Crystal record: MgCd2ZnS4 (Amm2)

MgCd2ZnS4 was modelled from MgCd2ZnO4 (Amm2; itself made from ZnO by substitution) by replacing O by S.

How was it computed?
Structure relaxed by PBE in our DFT code. Also run on that structure: the hybrid HSE06@PBE (GPAW). Relaxed separately: the machine-learned potential MACE-MPA-0 and PBEsol (VASP).

Computing times, on virtual CPUs of a shared Intel Xeon (Granite Rapids) server
Method | k-points | One run
PBE (our DFT code) | 8×5×5 | 1.8 min on 1 CPU
PBEsol (VASP) | 8×5×5 | not given
HSE06@PBE (GPAW) | 4×3×3 | not given
MACE-MPA-0 | n/a | under 1 s on 1 CPU
One run is the wall time to compute the 8-atom cell from scratch, at fixed geometry with those k-points, plus any analysis of its bands, orbitals and charges, which differs between methods.

The formation energy's elemental references include the S8 molecule.

What does the calculation predict?
Property | PBE | HSE06@PBE | MACE-MPA-0 | PBEsol
Band gap (eV) | 1.77 | 2.74 | n/a | 1.75
Formation energy (eV/atom) | −0.854 | n/a | −0.846 | −0.820
Volume per atom (Å³) | 24.91 | n/a | 25.21 | 23.91
Bulk modulus (GPa) | 53 | n/a | 50 | n/a
Harmonic-mean electron mass (m_e) | 0.187 | n/a | n/a | 0.180
Harmonic-mean hole mass (m_e) | 0.53 | n/a | n/a | 0.51
Shear modulus (GPa) | 15 | n/a | 16 | n/a
Debye temperature from elasticity (K) | 235 | n/a | 240 | n/a

In PBE the gap is direct; the valence edge is mainly S p; the conduction edge is mainly Cd s and S s.

What is known of its stability?
At 0 K, PBE finds no imaginary vibration at the zone centre.

Where are the atoms?
Orthorhombic, Amm2 (No. 38), with a = 4.075 Å, b = 10.153 Å, c = 9.632 Å
S 4e (1/2, 0.3245, 0.494), 2a (0, 0, 0.698), 2a (0, 0, 0.311)
Mg 2b (1/2, 0, 0.172)
Zn 2b (1/2, 0, 0.827)
Cd 4d (0, 0.3219, 0.002)

Mg has 4 S at 2.44 to 2.48 Å; Zn has 4 S at 2.38 to 2.40 Å; Cd has 4 S at 2.52 to 2.61 Å.